Relaxed structures: Zr3Ti3GaSb2

In Zr3Ti3GaSb2, a fraction x of the Sb atoms was replaced by Bi. Every composition used one cell of 9 atoms with 2 of these sites, and the atoms and the lattice relaxed.

Zr3Ti3GaSb2 (P-62m), relaxed in PBEsol (VASP):
{"group": "P-62m", "cell": {"a": 7.212, "c": 3.867}, "sites": [["Ga", "1a", 0, 0, 0], ["Sb", "2d", "1/3", "2/3", 0.5], ["Ti", "3g", 0, 0.7649, 0.5], ["Zr", "3f", 0, 0.3994, 0]]}

Zr3Ti3GaBiSb (P-6), relaxed in PBEsol (VASP):
{"group": "P-6", "cell": {"a": 7.246, "c": 3.909}, "sites": [["Bi", "1d", "1/3", "2/3", 0.5], ["Ga", "1a", 0, 0, 0], ["Sb", "1f", "2/3", "1/3", 0.5], ["Ti", "3k", 0.2324, 0.2298, 0.5], ["Zr", "3j", 0.3982, 0.0057, 0]]}

Zr3Ti3GaBiSb (P-6), relaxed in rSCAN (VASP):
{"group": "P-6", "cell": {"a": 7.291, "c": 3.968}, "sites": [["Bi", "1d", "1/3", "2/3", 0.5], ["Ga", "1a", 0, 0, 0], ["Sb", "1f", "2/3", "1/3", 0.5], ["Ti", "3k", 0.2302, 0.227, 0.5], ["Zr", "3j", 0.3968, 0.0058, 0]]}

Zr3Ti3GaBi2 (P-62m), relaxed in PBEsol (VASP):
{"group": "P-62m", "cell": {"a": 7.288, "c": 3.944}, "sites": [["Bi", "2d", "1/3", "2/3", 0.5], ["Ga", "1a", 0, 0, 0], ["Ti", "3g", 0, 0.7726, 0.5], ["Zr", "3f", 0, 0.3906, 0]]}

Zr3Ti3GaBi2 (P-62m), relaxed in rSCAN (VASP):
{"group": "P-62m", "cell": {"a": 7.344, "c": 3.994}, "sites": [["Bi", "2d", "1/3", "2/3", 0.5], ["Ga", "1a", 0, 0, 0], ["Ti", "3g", 0, 0.7746, 0.5], ["Zr", "3f", 0, 0.3891, 0]]}
